Relaxed structures: GaAlAsSb

In GaAlAsSb, every As atom was replaced by N or P. Each began in the structure of GaAlAsSb, and the atoms and the lattice relaxed within its symmetry.

GaAlNSb (Pmc21), relaxed in r2SCAN (our DFT code):
{"group": "Pmc2_1", "cell": {"a": 3.685, "b": 6.575, "c": 6.057}, "sites": [["Al", "2a", 0, 0.3954, 0.9406], ["Ga", "2b", 0.5, 0.2361, 0.5556], ["N", "2a", 0, 0.3749, 0.6293], ["Sb", "2b", 0.5, 0.164, 0.1266]]}

GaAlNSb (Pmc21), relaxed in PBEsol (our DFT code):
{"group": "Pmc2_1", "cell": {"a": 3.618, "b": 6.605, "c": 6.078}, "sites": [["Al", "2a", 0, 0.3985, 0.9383], ["Ga", "2b", 0.5, 0.2369, 0.5569], ["N", "2a", 0, 0.3742, 0.6286], ["Sb", "2b", 0.5, 0.1619, 0.1282]]}

GaAlNSb (Pmc21), relaxed in HSE06 (our DFT code):
{"group": "Pmc2_1", "cell": {"a": 3.697, "b": 6.538, "c": 6.041}, "sites": [["Al", "2a", 0, 0.3958, 0.9404], ["Ga", "2b", 0.5, 0.2358, 0.5565], ["N", "2a", 0, 0.3732, 0.6289], ["Sb", "2b", 0.5, 0.1657, 0.1262]]}

GaAlNSb (Pmc21), relaxed in LDA (CP2K):
{"group": "Pmc2_1", "cell": {"a": 3.61, "b": 6.54, "c": 6.023}, "sites": [["Al", "2a", 0, 0.3966, 0.9402], ["Ga", "2b", 0.5, 0.2366, 0.555], ["N", "2a", 0, 0.3751, 0.6297], ["Sb", "2b", 0.5, 0.1624, 0.1271]]}

GaAlPSb (Pmc21), relaxed in LDA (CP2K):
{"group": "Pmc2_1", "cell": {"a": 4.044, "b": 7.009, "c": 6.679}, "sites": [["Al", "2a", 0, 0.3532, 0.9807], ["Ga", "2b", 0.5, 0.1883, 0.5179], ["P", "2a", 0, 0.3411, 0.626], ["Sb", "2b", 0.5, 0.1692, 0.1273]]}

GaAlPSb (Pmc21), held on the lattice of GaAlAsSb, relaxed in HSE06 (our DFT code):
{"group": "Pmc2_1", "cell": {"a": 4.179, "b": 7.223, "c": 6.872}, "sites": [["Al", "2a", 0, 0.3546, 0.9813], ["Ga", "2b", 0.5, 0.1874, 0.5178], ["P", "2a", 0, 0.3414, 0.6267], ["Sb", "2b", 0.5, 0.1712, 0.1262]]}

GaAlPSb (Pmc21), held on the lattice of GaAlAsSb, relaxed in LDA (CP2K):
{"group": "Pmc2_1", "cell": {"a": 4.133, "b": 7.134, "c": 6.801}, "sites": [["Al", "2a", 0, 0.3537, 0.9815], ["Ga", "2b", 0.5, 0.1875, 0.5175], ["P", "2a", 0, 0.341, 0.6264], ["Sb", "2b", 0.5, 0.1707, 0.1266]]}
